Relaxed structures: LaYSiO5

In LaYSiO5, one Si atom in 4 (site 1 of 2) was replaced by In or Sb. All runs used one cell of 32 atoms, in which the atoms and the lattice relaxed.

LaYSiO5 (Pc), relaxed in PBEsol:
{"group": "Pc", "cell": {"a": 9.121, "b": 7.314, "c": 6.775, "beta": 108.29}, "sites": [["La", "2a", 0.1102, 0.1019, 0.912], ["La", "2a", 0.5157, 0.3759, 0.2253], ["O", "2a", 0.096, 0.4911, 0.9747], ["O", "2a", 0.1131, 0.2192, 0.2507], ["O", "2a", 0.2193, 0.1747, 0.6449], ["O", "2a", 0.382, 0.3787, 0.4984], ["O", "2a", 0.3939, 0.1151, 0.0455], ["O", "2a", 0.6169, 0.1147, 0.4902], ["O", "2a", 0.6189, 0.3598, 0.9397], ["O", "2a", 0.7977, 0.332, 0.3601], ["O", "2a", 0.8632, 0.3044, 0.7503], ["O", "2a", 0.9116, 0.0079, 0.5559], ["Si", "2a", 0.1985, 0.3328, 0.4634], ["Si", "2a", 0.7978, 0.1777, 0.54], ["Y", "2a", 0.4819, 0.1211, 0.7636], ["Y", "2a", 0.8834, 0.4088, 0.0853]]}

LaYSiO5 (Pc), relaxed in r2SCAN+rVV10:
{"group": "Pc", "cell": {"a": 9.151, "b": 7.255, "c": 6.817, "beta": 108.1}, "sites": [["La", "2a", 0.1101, 0.1041, 0.9131], ["La", "2a", 0.5167, 0.3752, 0.2261], ["O", "2a", 0.0989, 0.486, 0.9737], ["O", "2a", 0.116, 0.22, 0.2552], ["O", "2a", 0.2172, 0.1796, 0.6457], ["O", "2a", 0.3813, 0.3789, 0.4982], ["O", "2a", 0.3925, 0.1143, 0.0445], ["O", "2a", 0.6175, 0.1144, 0.4912], ["O", "2a", 0.6203, 0.359, 0.9399], ["O", "2a", 0.8001, 0.3269, 0.3599], ["O", "2a", 0.8616, 0.304, 0.7457], ["O", "2a", 0.9071, 0.0003, 0.5571], ["Si", "2a", 0.1989, 0.3353, 0.4643], ["Si", "2a", 0.7977, 0.1748, 0.5394], ["Y", "2a", 0.4811, 0.1219, 0.7624], ["Y", "2a", 0.883, 0.4039, 0.0837]]}

LaYSiO5 (Pc), relaxed in HSE06:
{"group": "Pc", "cell": {"a": 9.127, "b": 7.48, "c": 6.761, "beta": 108.65}, "sites": [["La", "2a", 0.1104, 0.0977, 0.9098], ["La", "2a", 0.512, 0.3775, 0.2227], ["O", "2a", 0.0912, 0.494, 0.4769], ["O", "2a", 0.1109, 0.2205, 0.2465], ["O", "2a", 0.2229, 0.1724, 0.6422], ["O", "2a", 0.377, 0.3809, 0.493], ["O", "2a", 0.3965, 0.1138, 0.0478], ["O", "2a", 0.6169, 0.36, 0.9385], ["O", "2a", 0.6204, 0.1172, 0.4942], ["O", "2a", 0.7934, 0.3355, 0.3623], ["O", "2a", 0.8655, 0.3027, 0.7546], ["O", "2a", 0.9153, 0.023, 0.5518], ["Si", "2a", 0.1972, 0.3278, 0.4623], ["Si", "2a", 0.7987, 0.1835, 0.5412], ["Y", "2a", 0.4866, 0.1187, 0.7675], ["Y", "2a", 0.8849, 0.4141, 0.0888]]}

In substituting for Si (site 1 of 2) in LaYSiO5 (Pc), 1 in 4, spin-polarized, relaxed in r2SCAN:
32
Lattice="2.1518 -0.039 -6.4634 -0.0597 -7.4358 -0.0637 -9.3876 -0.0747 -0.1724" pbc="T T T"
O -3.796 -0.936 -6.552
O -3.81 -4.904 -6.16
In 0.156 -2.777 -5.974
La 0.881 -6.829 -5.939
O -5.678 -2.569 -5.747
Y -2.984 -6.681 -5.081
O -6.426 -5.116 -4.913
La -3.345 -2.871 -4.828
O 1.015 -1.533 -4.651
O -0.832 -6.287 -4.274
O -0.082 -3.716 -3.836
Y -6.873 -3.001 -3.806
O -7.54 -7.148 -3.648
Si -6.384 -6.072 -3.583
O -2.539 -0.984 -3.648
O -4.872 -6.65 -3.299
Si -0.939 -4.972 -3.297
O -2.55 -4.682 -3.327
O -4.867 -2.685 -2.959
La -0.184 -0.751 -2.667
O -6.683 -4.924 -2.417
O -0.405 -5.557 -1.858
O -7.717 -2.316 -1.773
Y -3.903 -0.983 -1.737
La -4.368 -4.717 -1.565
O -1.751 -1.184 -0.966
Y -7.993 -4.584 -0.589
O -8.45 -0.096 -0.514
O -3.699 -6.644 -0.395
Si -7.477 -1.376 -0.423
O -3.892 -2.834 -0.213
O -0.892 -4.374 -0.091

In substituting for Si (site 1 of 2) in LaYSiO5 (Pc), 1 in 4, spin-polarized, relaxed in PBEsol:
32
Lattice="2.142 -0.0375 -6.4324 -0.0558 -7.3754 -0.0609 -9.3443 -0.0694 -0.1714" pbc="T T T"
O -3.756 -0.912 -6.512
O -3.786 -4.853 -6.133
La 0.874 -6.763 -5.931
In 0.166 -2.765 -5.949
O -5.636 -2.553 -5.711
Y -2.956 -6.614 -5.052
O -6.382 -5.065 -4.888
La -3.325 -2.843 -4.808
O 1.045 -1.513 -4.639
O -0.815 -6.238 -4.268
O -0.111 -3.632 -3.768
Y -6.829 -2.978 -3.79
O -7.534 -7.093 -3.622
Si -6.356 -6.031 -3.557
O -2.521 -0.973 -3.626
O -4.844 -6.616 -3.262
Si -0.948 -4.929 -3.273
O -2.573 -4.671 -3.329
O -4.834 -2.663 -2.945
La -0.19 -0.766 -2.669
O -6.656 -4.871 -2.394
O -0.416 -5.554 -1.843
O -7.684 -2.3 -1.772
Y -3.876 -0.97 -1.727
La -4.358 -4.673 -1.558
O -1.743 -1.162 -0.968
Y -7.959 -4.532 -0.583
O -8.413 -0.068 -0.515
O -3.673 -6.576 -0.388
Si -7.435 -1.35 -0.422
O -3.878 -2.806 -0.216
O -0.872 -4.348 -0.083

In substituting for Si (site 1 of 2) in LaYSiO5 (Pc), 1 in 4, spin-polarized, relaxed in r2SCAN+rVV10:
32
Lattice="2.1425 -0.0381 -6.4499 -0.0543 -7.385 -0.0612 -9.3635 -0.0674 -0.1775" pbc="T T T"
O -3.777 -0.918 -6.55
O -3.806 -4.867 -6.148
In 0.149 -2.758 -5.967
La 0.882 -6.774 -5.93
O -5.665 -2.538 -5.733
Y -2.97 -6.626 -5.064
O -6.433 -5.09 -4.909
La -3.344 -2.846 -4.823
O 1.018 -1.518 -4.658
O -0.813 -6.233 -4.267
O -0.087 -3.66 -3.796
Y -6.861 -2.969 -3.803
O -7.504 -7.133 -3.618
Si -6.364 -6.04 -3.578
O -2.525 -0.975 -3.641
O -4.844 -6.602 -3.303
Si -0.937 -4.93 -3.281
O -2.549 -4.653 -3.324
O -4.857 -2.66 -2.952
La -0.191 -0.766 -2.67
O -6.665 -4.891 -2.415
O -0.412 -5.533 -1.848
O -7.703 -2.3 -1.769
Y -3.897 -0.969 -1.733
La -4.356 -4.679 -1.567
O -1.747 -1.175 -0.971
O -8.466 -7.446 -0.578
Y -7.974 -4.562 -0.596
O -3.675 -6.588 -0.39
Si -7.454 -1.351 -0.427
O -3.888 -2.809 -0.212
O -0.888 -4.338 -0.106

Sb substituting for Si (site 1 of 2) in LaYSiO5 (Pc), 1 in 4, spin-polarized, relaxed in r2SCAN:
32
Lattice="2.1015 -0.0765 -6.546 0.0141 -7.2073 -0.0862 -9.4071 0.0186 -0.2545" pbc="T T T"
O -3.87 -0.809 -6.588
O -3.858 -4.704 -6.336
La 0.853 -6.453 -6.209
Sb 0.006 -2.661 -6.115
O -5.744 -2.444 -5.79
Y -2.874 -6.373 -5.195
O -6.624 -5.171 -5.13
La -3.411 -2.733 -4.964
O 0.872 -1.432 -4.881
O -0.652 -5.945 -4.439
Y -6.97 -2.766 -3.875
Si -6.357 -6.01 -3.751
O -2.511 -0.893 -3.713
O -4.748 -6.343 -3.508
O -2.455 -4.468 -3.456
O -7.214 -0.148 -3.5
O 0.12 -3.523 -3.354
Si -0.849 -4.81 -3.247
O -4.89 -2.556 -3.097
La -0.166 -0.773 -2.693
O -6.717 -4.848 -2.599
O -0.526 -5.706 -1.927
Y -3.935 -0.863 -1.91
La -4.434 -4.531 -1.748
O -7.613 -2.261 -1.719
O -1.808 -1.237 -0.981
Y -8.007 -4.38 -0.699
O -8.495 -0.017 -0.604
O -3.62 -6.352 -0.512
O -3.94 -2.626 -0.417
Si -7.484 -1.246 -0.418
O -0.857 -3.88 -0.181

Sb substituting for Si (site 1 of 2) in LaYSiO5 (Pc), 1 in 4, spin-polarized, relaxed in PBEsol:
32
Lattice="2.0998 -0.0833 -6.5133 0.023 -7.1606 -0.091 -9.3699 0.0299 -0.244" pbc="T T T"
O -3.869 -0.802 -6.524
O -3.837 -4.676 -6.309
La 0.829 -6.39 -6.226
Sb 0.025 -2.616 -6.034
O -5.723 -2.456 -5.724
Y -2.857 -6.332 -5.163
O -6.609 -5.282 -5.155
La -3.396 -2.715 -4.942
O 0.922 -1.331 -4.843
O -0.64 -5.93 -4.423
Y -6.923 -2.653 -3.81
Si -6.307 -6.013 -3.725
O -2.489 -0.893 -3.691
O -4.679 -6.29 -3.484
O 0.108 -3.436 -3.465
O -2.449 -4.443 -3.45
Si -0.829 -4.751 -3.265
O -7.1 -0.238 -3.343
O -4.847 -2.528 -3.066
La -0.17 -0.741 -2.682
O -6.688 -4.803 -2.615
O -0.427 -5.601 -1.928
Y -3.902 -0.853 -1.895
La -4.431 -4.485 -1.737
O -7.616 -2.3 -1.684
O -1.805 -1.198 -0.989
Y -7.975 -4.386 -0.684
O -8.506 -0.033 -0.636
O -3.615 -6.295 -0.514
O -3.934 -2.604 -0.393
Si -7.48 -1.249 -0.403
O -0.858 -3.852 -0.166

Sb substituting for Si (site 1 of 2) in LaYSiO5 (Pc), 1 in 4, spin-polarized, relaxed in r2SCAN+rVV10:
32
Lattice="2.0909 -0.0752 -6.5297 0.0154 -7.1705 -0.0846 -9.3786 0.0205 -0.2601" pbc="T T T"
O -3.841 -0.799 -6.597
O -3.854 -4.682 -6.322
La 0.848 -6.423 -6.189
Sb -0.004 -2.658 -6.095
O -5.726 -2.415 -5.78
Y -2.864 -6.337 -5.178
O -6.612 -5.117 -5.112
La -3.407 -2.719 -4.955
O 0.867 -1.428 -4.873
O -0.652 -5.913 -4.426
Y -6.95 -2.755 -3.879
Si -6.34 -5.978 -3.749
O -2.5 -0.892 -3.702
O -4.732 -6.313 -3.512
O -7.196 -0.153 -3.513
O -2.458 -4.446 -3.442
O 0.112 -3.494 -3.339
Si -0.852 -4.784 -3.233
O -4.881 -2.542 -3.088
La -0.171 -0.783 -2.687
O -6.701 -4.829 -2.589
O -0.523 -5.682 -1.919
Y -3.929 -0.857 -1.9
La -4.422 -4.509 -1.746
O -7.599 -2.243 -1.724
O -1.803 -1.237 -0.977
O -8.432 -7.152 -0.69
Y -7.986 -4.368 -0.709
O -3.597 -6.315 -0.506
O -3.933 -2.614 -0.413
Si -7.453 -1.226 -0.428
O -0.855 -3.865 -0.191

Sb substituting for Si (site 1 of 2) in LaYSiO5 (Pc), 1 in 4, spin-polarized, relaxed in HSE06:
32
Lattice="2.1204 -0.0874 -6.5463 0.0264 -7.2028 -0.0944 -9.4094 0.0341 -0.2284" pbc="T T T"
O -3.912 -0.803 -6.501
O -3.835 -4.696 -6.344
La 0.856 -6.434 -6.249
Sb 0.04 -2.633 -6.108
O -5.747 -2.47 -5.736
Y -2.857 -6.365 -5.197
O -6.594 -5.362 -5.194
La -3.399 -2.728 -4.956
O 0.871 -1.376 -4.882
O -0.617 -5.931 -4.439
Y -6.951 -2.635 -3.804
Si -6.321 -6.049 -3.748
O -2.492 -0.879 -3.711
O -4.704 -6.327 -3.486
O -2.428 -4.455 -3.465
O 0.132 -3.479 -3.394
O -7.133 -0.217 -3.38
Si -0.819 -4.777 -3.268
O -4.855 -2.533 -3.08
O -6.699 -4.841 -2.65
La -0.172 -0.736 -2.696
O -0.474 -5.65 -1.935
Y -3.906 -0.849 -1.918
La -4.453 -4.508 -1.745
O -7.578 -2.309 -1.651
O -1.809 -1.222 -0.994
Y -8.004 -4.388 -0.682
O -8.562 -0.089 -0.633
O -3.634 -6.338 -0.52
O -3.929 -2.607 -0.397
Si -7.517 -1.267 -0.372
O -0.845 -3.856 -0.131
